Relaxed structures: Tc2P3

Films of Tc2P3 with (100) faces were cut to different thicknesses. Each has the bulk's composition, and bare surfaces. The in-plane lattice was held at the bulk's, and all atoms relaxed.

The (100) surface of Tc2P3 (C2/m), 5.1 Å film, relaxed in r2SCAN:
10
Lattice="3.1094 0 0 0 9.0117 0 0 0 16.3352" pbc="T T F"
P 0 7.101 6.387
P 1.555 0.36 6.607
P 1.555 3.947 6.926
Tc 0 2.157 7.181
Tc 1.555 6.154 8.011
Tc 0 8.435 8.324
Tc 1.555 3.421 9.155
P 0 1.631 9.409
P 0 5.218 9.728
P 1.555 7.488 9.948

The (100) surface of Tc2P3 (C2/m), 5.1 Å film, relaxed in PBEsol:
10
Lattice="3.0691 0 0 0 8.928 0 0 0 16.3352" pbc="T T F"
P 0 7.111 6.363
P 1.535 0.306 6.617
P 1.535 3.914 6.923
Tc 0 2.129 7.177
Tc 1.535 6.099 7.982
Tc 0 8.355 8.354
Tc 1.535 3.397 9.158
P 0 1.611 9.412
P 0 5.22 9.718
P 1.535 7.342 9.972

The (100) surface of Tc2P3 (C2/m), 10.2 Å film, relaxed in r2SCAN:
20
Lattice="3.1094 0 0 0 9.0117 0 0 0 21.4459" pbc="T T F"
P 0 6.864 6.363
P 1.555 0.484 6.504
P 1.555 3.96 6.973
Tc 0 2.231 7.222
Tc 1.555 6.118 8.085
Tc 0 8.46 8.128
Tc 1.555 3.344 9.343
P 0 1.502 9.489
P 0 5.134 9.707
P 1.555 7.81 9.755
P 1.555 3.344 11.691
P 0 6.021 11.739
P 0 0.641 11.957
Tc 1.555 7.811 12.102
Tc 0 2.694 13.318
Tc 1.555 5.037 13.361
Tc 0 8.924 14.224
P 1.555 7.194 14.473
P 1.555 1.659 14.942
P 0 4.291 15.083

The (100) surface of Tc2P3 (C2/m), 10.2 Å film, relaxed in PBEsol:
20
Lattice="3.0691 0 0 0 8.928 0 0 0 21.4459" pbc="T T F"
P 0 6.873 6.35
P 1.535 0.419 6.51
P 1.535 3.936 6.954
Tc 0 2.197 7.214
Tc 1.535 6.067 8.085
Tc 0 8.384 8.172
Tc 1.535 3.306 9.322
P 0 1.469 9.509
P 0 5.101 9.695
P 1.535 7.72 9.805
P 1.535 3.331 11.641
P 0 5.95 11.751
P 0 0.655 11.937
Tc 1.535 7.745 12.124
Tc 0 2.667 13.274
Tc 1.535 4.984 13.361
Tc 0 8.854 14.232
P 1.535 7.115 14.491
P 1.535 1.704 14.935
P 0 4.178 15.095

The (100) surface of Tc2P3 (C2/m), 15.3 Å film, relaxed in r2SCAN:
30
Lattice="3.1094 0 0 0 9.0117 0 0 0 26.5567" pbc="T T F"
P 0 6.902 6.363
P 1.555 0.473 6.516
P 1.555 3.958 6.948
Tc 0 2.228 7.208
Tc 1.555 6.126 8.086
Tc 0 8.469 8.157
Tc 1.555 3.326 9.329
P 0 1.491 9.518
P 0 5.133 9.678
P 1.555 7.811 9.78
P 1.555 3.355 11.649
P 0 6.066 11.699
P 0 0.656 11.881
Tc 1.555 7.846 12.1
Tc 0 2.642 13.287
Tc 1.555 5.078 13.27
Tc 0 8.886 14.456
P 1.555 7.064 14.675
P 1.555 1.654 14.858
P 0 4.365 14.907
P 0 8.921 16.777
P 1.555 2.587 16.878
P 1.555 6.229 17.039
Tc 0 4.394 17.227
Tc 1.555 8.263 18.4
Tc 0 1.595 18.471
Tc 1.555 5.492 19.348
P 0 3.763 19.609
P 0 7.247 20.041
P 1.555 0.818 20.194

The (100) surface of Tc2P3 (C2/m), 15.3 Å film, relaxed in PBEsol:
30
Lattice="3.0691 0 0 0 8.928 0 0 0 26.5567" pbc="T T F"
P 0 6.91 6.351
P 1.535 0.395 6.519
P 1.535 3.929 6.943
Tc 0 2.19 7.203
Tc 1.535 6.07 8.086
Tc 0 8.385 8.202
Tc 1.535 3.282 9.316
P 0 1.457 9.535
P 0 5.091 9.669
P 1.535 7.714 9.831
P 1.535 3.325 11.624
P 0 5.995 11.7
P 0 0.667 11.873
Tc 1.535 7.77 12.129
Tc 0 2.624 13.282
Tc 1.535 5.024 13.275
Tc 0 8.806 14.428
P 1.535 6.981 14.684
P 1.535 1.654 14.857
P 0 4.324 14.933
P 0 8.863 16.725
P 1.535 2.557 16.888
P 1.535 6.191 17.022
Tc 0 4.366 17.24
Tc 1.535 8.191 18.354
Tc 0 1.579 18.47
Tc 1.535 5.458 19.354
P 0 3.72 19.614
P 0 7.254 20.038
P 1.535 0.738 20.206

The (100) surface of Tc2P3 (C2/m), 20.4 Å film, relaxed in r2SCAN:
40
Lattice="3.1094 0 0 0 9.0117 0 0 0 31.6675" pbc="T T F"
P 0 6.907 6.359
P 1.555 0.479 6.512
P 1.555 3.962 6.946
Tc 0 2.232 7.205
Tc 1.555 6.131 8.082
Tc 0 8.475 8.153
Tc 1.555 3.333 9.328
P 0 1.498 9.513
P 0 5.139 9.678
P 1.555 7.815 9.774
P 1.555 3.368 11.646
P 0 6.071 11.7
P 0 0.66 11.874
Tc 1.555 7.846 12.087
Tc 0 2.645 13.288
Tc 1.555 5.09 13.279
Tc 0 8.871 14.45
P 1.555 7.051 14.699
P 1.555 1.655 14.832
P 0 4.366 14.921
P 0 8.931 16.746
P 1.555 2.631 16.835
P 1.555 6.247 16.968
Tc 0 4.427 17.218
Tc 0 1.641 18.38
Tc 1.555 8.207 18.388
Tc 1.555 5.451 19.581
P 0 3.626 19.794
P 1.555 0.918 20.022
P 0 7.227 19.967
P 1.555 5.482 21.893
P 0 8.159 21.99
P 0 2.788 22.155
Tc 1.555 0.953 22.34
Tc 0 4.823 23.515
Tc 1.555 7.167 23.585
Tc 0 2.054 24.463
P 1.555 0.324 24.721
P 1.555 3.807 25.155
P 0 6.39 25.309

The (100) surface of Tc2P3 (C2/m), 20.4 Å film, relaxed in PBEsol:
40
Lattice="3.0691 0 0 0 8.928 0 0 0 31.6675" pbc="T T F"
P 0 6.906 6.351
P 1.535 0.399 6.521
P 1.535 3.929 6.944
Tc 0 2.19 7.203
Tc 1.535 6.071 8.087
Tc 0 8.386 8.201
Tc 1.535 3.283 9.318
P 0 1.458 9.534
P 0 5.092 9.672
P 1.535 7.714 9.829
P 1.535 3.333 11.623
P 0 5.994 11.704
P 0 0.666 11.87
Tc 1.535 7.765 12.122
Tc 0 2.624 13.284
Tc 1.535 5.032 13.288
Tc 0 8.789 14.431
P 1.535 6.97 14.702
P 1.535 1.646 14.834
P 0 4.319 14.949
P 0 8.855 16.719
P 1.535 2.601 16.834
P 1.535 6.204 16.966
Tc 0 4.385 17.237
Tc 0 1.623 18.384
Tc 1.535 8.143 18.38
Tc 1.535 5.409 19.546
P 0 3.58 19.797
P 1.535 0.913 20.044
P 0 7.18 19.964
P 1.535 5.46 21.839
P 0 8.083 21.996
P 0 2.788 22.134
Tc 1.535 0.963 22.349
Tc 0 4.788 23.467
Tc 1.535 7.104 23.581
Tc 0 2.056 24.464
P 1.535 0.317 24.724
P 1.535 3.847 25.147
P 0 6.268 25.316
